Orthorhombic Ti3Co5 from first principles

The starting structure is a calculated one from the Alexandria database (agm005535051).

How was it computed?
Structure relaxed by PBEsol in the program GPAW. Also run on that structure: r2SCAN (VASP) and LDA (VASP). Relaxed separately: the machine-learned potential MACE-MPA-0.

Computing times, on virtual CPUs of a shared Intel Xeon server
Method | k-points | One run
PBEsol (GPAW) | 7×7×9 | 3.9 min on 8 CPUs
LDA (VASP) | 7×7×9 | not given
r2SCAN (VASP) | 7×7×9 | not given
MACE-MPA-0 | n/a | under 1 s on 1 CPU
PBEsol+DMFT (w2dynamics) | 10×8×8 | not given
One run is the wall time to compute the 8-atom cell from scratch, at fixed geometry with those k-points, plus any analysis of its bands, orbitals and charges, which differs between methods. DMFT's k-points and times are for primitive cells, which can have fewer atoms, and one run covers its bands and all the iterations of its loop.

The density of states is a broadened average over interpolated bands, and can be 20% or more from the value at the Fermi level itself. The spins were started parallel, and another order may lie lower. The k-mesh alone can make changes of about 3% in the density of states, so its trend here is hardly resolved.

Where are the atoms?
The crystal is orthorhombic, Cmmm (No. 65), with a = 6.413 Å, b = 7.627 Å, c = 3.861 Å. Its sites are Ti 2a (0, 0, 0), 4j (0, 0.290, 1/2); Co 2b (0, 1/2, 0), 4e (1/4, 1/4, 0), 4h (0.218, 0, 1/2).

What does the calculation predict?
Formation energy (eV/atom): PBEsol gives −0.381, MACE-MPA-0 gives −0.347
Spin moment per atom (μB): PBEsol gives 0.07, r2SCAN gives 0.24, LDA gives 0.00
Volume per atom (Å³): PBEsol gives 11.80, MACE-MPA-0 gives 12.32
Bulk modulus (GPa): MACE-MPA-0 gives 179
Density of states at E_F (states/eV per atom): PBEsol gives 0.66, r2SCAN gives 0.54, LDA gives 0.73

It has no band gap in PBEsol, and the states at the Fermi level are mainly Co d. Dynamical mean-field theory (PBEsol+DMFT in w2dynamics; U = 7.3 eV and J = 0.88 eV on Co d; U = 3.7 eV and J = 0.57 eV on Ti d) describes the paramagnet at 600 K. Such results depend on U and J. The paramagnet is a Fermi liquid. It has a mass enhancement of 1.5 and no large unscreened d moment.

What is known of its stability?
At 0 K, MACE-MPA-0 finds no imaginary vibration in a supercell of 64 atoms.